Relaxed structures: Na4SiGeO6

Hydrostatic pressure was applied to Na4SiGeO6. The atoms and the lattice relaxed at each pressure.

Na4SiGeO6 (Cm), relaxed in PBE (Quantum ESPRESSO):
{"group": "Cm", "cell": {"a": 6.25, "b": 10.815, "c": 4.951, "beta": 90.11}, "sites": [["Ge", "2a", 0.1587, 0, 0.9948], ["Na", "4b", 0.1625, 0.3373, 0.0258], ["Na", "4b", 0.3416, 0.1692, 0.5286], ["O", "2a", 0.0861, 0, 0.6336], ["O", "2a", 0.3967, 0.5, 0.1557], ["O", "4b", 0.2118, 0.3724, 0.5531], ["O", "4b", 0.2942, 0.1382, 0.0494], ["Si", "2a", 0.3383, 0.5, 0.4926]]}

Na4SiGeO6 (Cm), at 3 GPa, relaxed in PBE (Quantum ESPRESSO):
{"group": "Cm", "cell": {"a": 6.154, "b": 10.682, "c": 4.857, "beta": 90.1}, "sites": [["Ge", "2a", 0.3396, 0.5, 0.0056], ["Na", "4b", 0.1586, 0.3303, 0.4689], ["Na", "4b", 0.3378, 0.1635, 0.9716], ["O", "2a", 0.1073, 0, 0.8514], ["O", "2a", 0.4096, 0.5, 0.3735], ["O", "4b", 0.204, 0.3604, 0.9491], ["O", "4b", 0.2899, 0.1289, 0.4456], ["Si", "2a", 0.163, 0, 0.5085]]}

Na4SiGeO6 (Cm), at 6 GPa, relaxed in PBE (Quantum ESPRESSO):
{"group": "Cm", "cell": {"a": 6.08, "b": 10.578, "c": 4.774, "beta": 90.1}, "sites": [["Ge", "2a", 0.3383, 0.5, 0.0058], ["Na", "4b", 0.1584, 0.3297, 0.4665], ["Na", "4b", 0.3382, 0.1642, 0.9692], ["O", "2a", 0.1107, 0, 0.8579], ["O", "2a", 0.406, 0.5, 0.3799], ["O", "4b", 0.2027, 0.3592, 0.9479], ["O", "4b", 0.2912, 0.1299, 0.4447], ["Si", "2a", 0.1639, 0, 0.5094]]}

Na4SiGeO6 (Cm), at 9 GPa, relaxed in PBE (Quantum ESPRESSO):
{"group": "Cm", "cell": {"a": 6.013, "b": 10.501, "c": 4.699, "beta": 90.09}, "sites": [["Ge", "2a", 0.3371, 0.5, 0.0059], ["Na", "4b", 0.1584, 0.3291, 0.4643], ["Na", "4b", 0.3385, 0.1649, 0.967], ["O", "2a", 0.1138, 0, 0.8637], ["O", "2a", 0.4027, 0.5, 0.3856], ["O", "4b", 0.2019, 0.3583, 0.9468], ["O", "4b", 0.2921, 0.1307, 0.4439], ["Si", "2a", 0.1646, 0, 0.5102]]}
